Relaxed structures: SnSi4C5

Biaxial strain was applied to SnSi4C5 in the (10-10) plane. Positive strain is tensile. Indices refer to the conventional cell of the ordered crystal (R3m). The atoms and the rest of the lattice relaxed, so that the only stress is the imposed one.

SnSi4C5 (R3m), relaxed in LDA (VASP):
{"group": "R3m", "cell": {"a": 3.162, "c": 38.953}, "sites": [["C", "3a", 0, 0, 0.2028], ["C", "3a", 0, 0, 0.3941], ["C", "3a", 0, 0, 0.6001], ["C", "3a", 0, 0, 0.8068], ["C", "3a", 0, 0, 0.9974], ["Si", "3a", 0, 0, 0.0456], ["Si", "3a", 0, 0, 0.251], ["Si", "3a", 0, 0, 0.6483], ["Si", "3a", 0, 0, 0.8538], ["Sn", "3a", 0, 0, 0.45]]}

SnSi4C5 (R3m), -1% biaxial strain in the (10-10) plane, relaxed in LDA (VASP):
{"group": "Cm", "cell": {"a": 5.501, "b": 3.131, "c": 12.993, "beta": 98.38}, "sites": [["C", "2a", 0.003, 0, 0.008], ["C", "2a", 0.1065, 0.5, 0.8179], ["C", "2a", 0.1935, 0, 0.5799], ["C", "2a", 0.2975, 0.5, 0.3917], ["C", "2a", 0.4003, 0, 0.1998], ["Si", "2a", 0.1458, 0, 0.4382], ["Si", "2a", 0.2487, 0.5, 0.2466], ["Si", "2a", 0.3514, 0, 0.0548], ["Si", "2a", 0.4543, 0.5, 0.8629], ["Sn", "2a", 0.0488, 0.5, 0.6502]]}

SnSi4C5 (R3m), +1% biaxial strain in the (10-10) plane, relaxed in LDA (VASP):
{"group": "Cm", "cell": {"a": 5.456, "b": 3.194, "c": 13.232, "beta": 97.65}, "sites": [["C", "2a", 0.0023, 0, 0.0077], ["C", "2a", 0.1054, 0.5, 0.8177], ["C", "2a", 0.1929, 0, 0.5795], ["C", "2a", 0.2968, 0.5, 0.3914], ["C", "2a", 0.3995, 0, 0.1995], ["Si", "2a", 0.1464, 0, 0.4387], ["Si", "2a", 0.2491, 0.5, 0.247], ["Si", "2a", 0.3519, 0, 0.0552], ["Si", "2a", 0.4545, 0.5, 0.8632], ["Sn", "2a", 0.0512, 0.5, 0.65]]}

SnSi4C5 (R3m), +2% biaxial strain in the (10-10) plane, relaxed in LDA (VASP):
{"group": "Cm", "cell": {"a": 5.435, "b": 3.226, "c": 13.352, "beta": 97.31}, "sites": [["C", "2a", 0.1008, 0.5, 0.8006], ["C", "2a", 0.2036, 0, 0.6088], ["C", "2a", 0.3075, 0.5, 0.4207], ["C", "2a", 0.395, 0, 0.1823], ["C", "2a", 0.498, 0.5, 0.9924], ["Si", "2a", 0.0454, 0, 0.1366], ["Si", "2a", 0.1479, 0.5, 0.9446], ["Si", "2a", 0.2507, 0, 0.7528], ["Si", "2a", 0.3535, 0.5, 0.5612], ["Sn", "2a", 0.4476, 0, 0.3502]]}

SnSi4C5 (R3m), +2% biaxial strain in the (10-10) plane, other dimensions held, relaxed in LDA (VASP):
{"group": "Cm", "cell": {"a": 5.477, "b": 3.226, "c": 13.369, "beta": 97.85}, "sites": [["C", "2a", 0.1007, 0.5, 0.8005], ["C", "2a", 0.2031, 0, 0.6086], ["C", "2a", 0.3068, 0.5, 0.4205], ["C", "2a", 0.3955, 0, 0.1823], ["C", "2a", 0.4983, 0.5, 0.9924], ["Si", "2a", 0.0461, 0, 0.1367], ["Si", "2a", 0.1483, 0.5, 0.9447], ["Si", "2a", 0.2507, 0, 0.7528], ["Si", "2a", 0.3531, 0.5, 0.5611], ["Sn", "2a", 0.4473, 0, 0.3504]]}
